Relaxed structures: IrRhCdGa

In IrRhCdGa, every Ga atom was replaced by Al, In or Pb. Each began in the structure of IrRhCdGa, and the atoms and the lattice relaxed within its symmetry.

IrRhCdGa (F-43m), relaxed in LDA+SOC (our DFT code):
{"group": "F-43m", "cell": {"a": 6.135}, "sites": [["Cd", "4d", 0.25, 0.25, 0.75], ["Ga", "4c", 0.25, 0.25, 0.25], ["Ir", "4b", 0, 0, 0.5], ["Rh", "4a", 0, 0, 0]]}

IrRhCdGa (F-43m), relaxed in OFR2 (VASP):
{"group": "F-43m", "cell": {"a": 6.194}, "sites": [["Cd", "4d", 0.25, 0.25, 0.75], ["Ga", "4c", 0.25, 0.25, 0.25], ["Ir", "4b", 0, 0, 0.5], ["Rh", "4a", 0, 0, 0]]}

IrRhCdGa (F-43m), relaxed in rSCAN (GPAW):
{"group": "F-43m", "cell": {"a": 6.215}, "sites": [["Cd", "4d", 0.25, 0.25, 0.75], ["Ga", "4c", 0.25, 0.25, 0.25], ["Ir", "4b", 0, 0, 0.5], ["Rh", "4a", 0, 0, 0]]}

IrRhCdGa (F-43m), relaxed in LDA (SIESTA):
{"group": "F-43m", "cell": {"a": 6.155}, "sites": [["Cd", "4c", 0.25, 0.25, 0.25], ["Ga", "4d", 0.25, 0.25, 0.75], ["Ir", "4b", 0, 0, 0.5], ["Rh", "4a", 0, 0, 0]]}

IrRhCdAl (F-43m), relaxed in LDA+SOC (our DFT code):
{"group": "F-43m", "cell": {"a": 6.125}, "sites": [["Al", "4d", 0.25, 0.25, 0.75], ["Cd", "4c", 0.25, 0.25, 0.25], ["Ir", "4b", 0, 0, 0.5], ["Rh", "4a", 0, 0, 0]]}

IrRhCdAl (F-43m), relaxed in OFR2 (VASP):
{"group": "F-43m", "cell": {"a": 6.185}, "sites": [["Al", "4c", 0.25, 0.25, 0.25], ["Cd", "4d", 0.25, 0.25, 0.75], ["Ir", "4b", 0, 0, 0.5], ["Rh", "4a", 0, 0, 0]]}

IrRhCdAl (F-43m), relaxed in rSCAN (GPAW):
{"group": "F-43m", "cell": {"a": 6.206}, "sites": [["Al", "4c", 0.25, 0.25, 0.25], ["Cd", "4d", 0.25, 0.25, 0.75], ["Ir", "4b", 0, 0, 0.5], ["Rh", "4a", 0, 0, 0]]}

IrRhCdAl (F-43m), relaxed in HSE06 (our DFT code):
{"group": "F-43m", "cell": {"a": 6.188}, "sites": [["Al", "4d", 0.25, 0.25, 0.75], ["Cd", "4c", 0.25, 0.25, 0.25], ["Ir", "4b", 0, 0, 0.5], ["Rh", "4a", 0, 0, 0]]}

IrRhCdIn (F-43m), relaxed in PBEsol (VASP):
{"group": "F-43m", "cell": {"a": 6.378}, "sites": [["Cd", "4c", 0.25, 0.25, 0.25], ["In", "4d", 0.25, 0.25, 0.75], ["Ir", "4b", 0, 0, 0.5], ["Rh", "4a", 0, 0, 0]]}

IrRhCdIn (F-43m), relaxed in LDA+SOC (our DFT code):
{"group": "F-43m", "cell": {"a": 6.316}, "sites": [["Cd", "4d", 0.25, 0.25, 0.75], ["In", "4c", 0.25, 0.25, 0.25], ["Ir", "4b", 0, 0, 0.5], ["Rh", "4a", 0, 0, 0]]}

IrRhCdIn (F-43m), relaxed in OFR2 (VASP):
{"group": "F-43m", "cell": {"a": 6.383}, "sites": [["Cd", "4d", 0.25, 0.25, 0.75], ["In", "4c", 0.25, 0.25, 0.25], ["Ir", "4b", 0, 0, 0.5], ["Rh", "4a", 0, 0, 0]]}

IrRhCdIn (F-43m), relaxed in rSCAN (GPAW):
{"group": "F-43m", "cell": {"a": 6.41}, "sites": [["Cd", "4c", 0.25, 0.25, 0.25], ["In", "4d", 0.25, 0.25, 0.75], ["Ir", "4b", 0, 0, 0.5], ["Rh", "4a", 0, 0, 0]]}

IrRhCdIn (F-43m), relaxed in HSE06 (our DFT code):
{"group": "F-43m", "cell": {"a": 6.397}, "sites": [["Cd", "4d", 0.25, 0.25, 0.75], ["In", "4c", 0.25, 0.25, 0.25], ["Ir", "4b", 0, 0, 0.5], ["Rh", "4a", 0, 0, 0]]}

IrRhCdPb (F-43m), unstable to distortion according to a learned potential, relaxed in PBEsol (VASP):
{"group": "F-43m", "cell": {"a": 6.494}, "sites": [["Cd", "4c", 0.25, 0.25, 0.25], ["Ir", "4b", 0, 0, 0.5], ["Pb", "4d", 0.25, 0.25, 0.75], ["Rh", "4a", 0, 0, 0]]}

IrRhCdPb (F-43m), unstable to distortion according to a learned potential, relaxed in LDA+SOC (our DFT code):
{"group": "F-43m", "cell": {"a": 6.43}, "sites": [["Cd", "4c", 0.25, 0.25, 0.25], ["Ir", "4b", 0, 0, 0.5], ["Pb", "4d", 0.25, 0.25, 0.75], ["Rh", "4a", 0, 0, 0]]}

IrRhCdPb (F-43m), unstable to distortion according to a learned potential, relaxed in OFR2 (VASP):
{"group": "F-43m", "cell": {"a": 6.5}, "sites": [["Cd", "4d", 0.25, 0.25, 0.75], ["Ir", "4b", 0, 0, 0.5], ["Pb", "4c", 0.25, 0.25, 0.25], ["Rh", "4a", 0, 0, 0]]}

IrRhCdPb (F-43m), unstable to distortion according to a learned potential, relaxed in rSCAN (GPAW):
{"group": "F-43m", "cell": {"a": 6.529}, "sites": [["Cd", "4d", 0.25, 0.25, 0.75], ["Ir", "4b", 0, 0, 0.5], ["Pb", "4c", 0.25, 0.25, 0.25], ["Rh", "4a", 0, 0, 0]]}

IrRhCdPb (F-43m), unstable to distortion according to a learned potential, relaxed in HSE06 (our DFT code):
{"group": "F-43m", "cell": {"a": 6.498}, "sites": [["Cd", "4c", 0.25, 0.25, 0.25], ["Ir", "4b", 0, 0, 0.5], ["Pb", "4d", 0.25, 0.25, 0.75], ["Rh", "4a", 0, 0, 0]]}

IrRhCdPb (F-43m), unstable to distortion according to a learned potential, relaxed in LDA (SIESTA):
{"group": "F-43m", "cell": {"a": 6.459}, "sites": [["Cd", "4c", 0.25, 0.25, 0.25], ["Ir", "4b", 0, 0, 0.5], ["Pb", "4d", 0.25, 0.25, 0.75], ["Rh", "4a", 0, 0, 0]]}

IrRhCdPb (F-43m), held on the lattice of IrRhCdGa, relaxed in r2SCAN (our DFT code):
{"group": "F-43m", "cell": {"a": 6.213}, "sites": [["Cd", "4d", 0.25, 0.25, 0.75], ["Ir", "4b", 0, 0, 0.5], ["Pb", "4c", 0.25, 0.25, 0.25], ["Rh", "4a", 0, 0, 0]]}

IrRhCdPb (F-43m), held on the lattice of IrRhCdGa, relaxed in PBEsol (VASP):
{"group": "F-43m", "cell": {"a": 6.195}, "sites": [["Cd", "4c", 0.25, 0.25, 0.25], ["Ir", "4b", 0, 0, 0.5], ["Pb", "4d", 0.25, 0.25, 0.75], ["Rh", "4a", 0, 0, 0]]}

IrRhCdPb (F-43m), held on the lattice of IrRhCdGa, relaxed in LDA+SOC (our DFT code):
{"group": "F-43m", "cell": {"a": 6.135}, "sites": [["Cd", "4c", 0.25, 0.25, 0.25], ["Ir", "4b", 0, 0, 0.5], ["Pb", "4d", 0.25, 0.25, 0.75], ["Rh", "4a", 0, 0, 0]]}

IrRhCdPb (F-43m), held on the lattice of IrRhCdGa, relaxed in OFR2 (VASP):
{"group": "F-43m", "cell": {"a": 6.194}, "sites": [["Cd", "4c", 0.25, 0.25, 0.25], ["Ir", "4b", 0, 0, 0.5], ["Pb", "4d", 0.25, 0.25, 0.75], ["Rh", "4a", 0, 0, 0]]}

IrRhCdPb (F-43m), held on the lattice of IrRhCdGa, relaxed in rSCAN (GPAW):
{"group": "F-43m", "cell": {"a": 6.215}, "sites": [["Cd", "4d", 0.25, 0.25, 0.75], ["Ir", "4b", 0, 0, 0.5], ["Pb", "4c", 0.25, 0.25, 0.25], ["Rh", "4a", 0, 0, 0]]}

IrRhCdPb (F-43m), held on the lattice of IrRhCdGa, relaxed in HSE06 (our DFT code):
{"group": "F-43m", "cell": {"a": 6.207}, "sites": [["Cd", "4c", 0.25, 0.25, 0.25], ["Ir", "4b", 0, 0, 0.5], ["Pb", "4d", 0.25, 0.25, 0.75], ["Rh", "4a", 0, 0, 0]]}
